Relaxed structures: LaCuO3

In LaCuO3, one Cu atom in 8 was replaced by Zn or Ag. All runs used one cell of 40 atoms, in which the atoms and the lattice relaxed.

LaCuO3 (R-3c), relaxed in r2SCAN+SOC:
{"group": "R-3c", "cell": {"a": 5.484, "c": 13.185}, "sites": [["Cu", "6b", 0, 0, 0], ["La", "6a", 0, 0, 0.25], ["O", "18e", 0, 0.4532, 0.25]]}

Zn substituting for Cu in LaCuO3 (R-3c), 1 in 8, relaxed in r2SCAN:
{"group": "R-3", "cell": {"a": 10.993, "c": 13.207}, "sites": [["Cu", "3b", 0, 0, 0.5], ["Cu", "9d", 0, 0.5, 0.5], ["Cu", "9e", 0, 0.5, 0], ["La", "6c", 0, 0, 0.2493], ["La", "18f", 0.0028, 0.5021, 0.2504], ["O", "18f", 0.0022, 0.7264, 0.7457], ["O", "18f", 0.0045, 0.777, 0.2475], ["O", "18f", 0.0581, 0.8855, 0.9142], ["O", "18f", 0.0638, 0.1671, 0.4166], ["Zn", "3a", 0, 0, 0]]}

Zn substituting for Cu in LaCuO3 (R-3c), 1 in 8, relaxed in PBEsol:
{"group": "R-3", "cell": {"a": 10.958, "c": 13.081}, "sites": [["Cu", "3b", 0, 0, 0.5], ["Cu", "9d", 0, 0.5, 0.5], ["Cu", "9e", 0, 0.5, 0], ["La", "6c", 0, 0, 0.2495], ["La", "18f", 0.0028, 0.5021, 0.2504], ["O", "18f", 0.0021, 0.7246, 0.746], ["O", "18f", 0.0042, 0.7786, 0.2473], ["O", "18f", 0.0565, 0.884, 0.9148], ["O", "18f", 0.0616, 0.1668, 0.4165], ["Zn", "3a", 0, 0, 0]]}

Zn substituting for Cu in LaCuO3 (R-3c), 1 in 8, relaxed in r2SCAN+SOC:
{"group": "R-3", "cell": {"a": 10.991, "c": 13.207}, "sites": [["Cu", "3b", 0, 0, 0.5], ["Cu", "9d", 0, 0.5, 0.5], ["Cu", "9e", 0, 0.5, 0], ["La", "6c", 0, 0, 0.2494], ["La", "18f", 0.0027, 0.5021, 0.2504], ["O", "18f", 0.0019, 0.7264, 0.746], ["O", "18f", 0.0044, 0.7768, 0.2475], ["O", "18f", 0.0584, 0.8857, 0.9143], ["O", "18f", 0.0636, 0.167, 0.4165], ["Zn", "3a", 0, 0, 0]]}

Ag substituting for Cu in LaCuO3 (R-3c), 1 in 8, relaxed in r2SCAN:
{"group": "R-3", "cell": {"a": 11.073, "c": 13.234}, "sites": [["Ag", "3a", 0, 0, 0], ["Cu", "3b", 0, 0, 0.5], ["Cu", "9d", 0, 0.5, 0.5], ["Cu", "9e", 0, 0.5, 0], ["La", "6c", 0, 0, 0.2497], ["La", "18f", 0.008, 0.5027, 0.2507], ["O", "18f", 0.0046, 0.7254, 0.7438], ["O", "18f", 0.0057, 0.7806, 0.2456], ["O", "18f", 0.0508, 0.8761, 0.9131], ["O", "18f", 0.0645, 0.1664, 0.4169]]}

Ag substituting for Cu in LaCuO3 (R-3c), 1 in 8, relaxed in PBEsol:
{"group": "R-3", "cell": {"a": 11.036, "c": 13.102}, "sites": [["Ag", "3a", 0, 0, 0], ["Cu", "3b", 0, 0, 0.5], ["Cu", "9d", 0, 0.5, 0.5], ["Cu", "9e", 0, 0.5, 0], ["La", "6c", 0, 0, 0.2495], ["La", "18f", 0.0089, 0.5026, 0.2509], ["O", "18f", 0.0051, 0.7817, 0.2457], ["O", "18f", 0.0051, 0.7244, 0.7437], ["O", "18f", 0.0475, 0.8743, 0.9133], ["O", "18f", 0.0633, 0.1665, 0.4169]]}

Ag substituting for Cu in LaCuO3 (R-3c), 1 in 8, relaxed in r2SCAN+SOC:
{"group": "R-3", "cell": {"a": 11.073, "c": 13.237}, "sites": [["Ag", "3a", 0, 0, 0], ["Cu", "3b", 0, 0, 0.5], ["Cu", "9d", 0, 0.5, 0.5], ["Cu", "9e", 0, 0.5, 0], ["La", "6c", 0, 0, 0.2497], ["La", "18f", 0.0081, 0.5027, 0.2507], ["O", "18f", 0.0046, 0.7254, 0.7437], ["O", "18f", 0.0057, 0.7806, 0.2456], ["O", "18f", 0.0506, 0.8761, 0.9131], ["O", "18f", 0.0645, 0.1665, 0.4169]]}
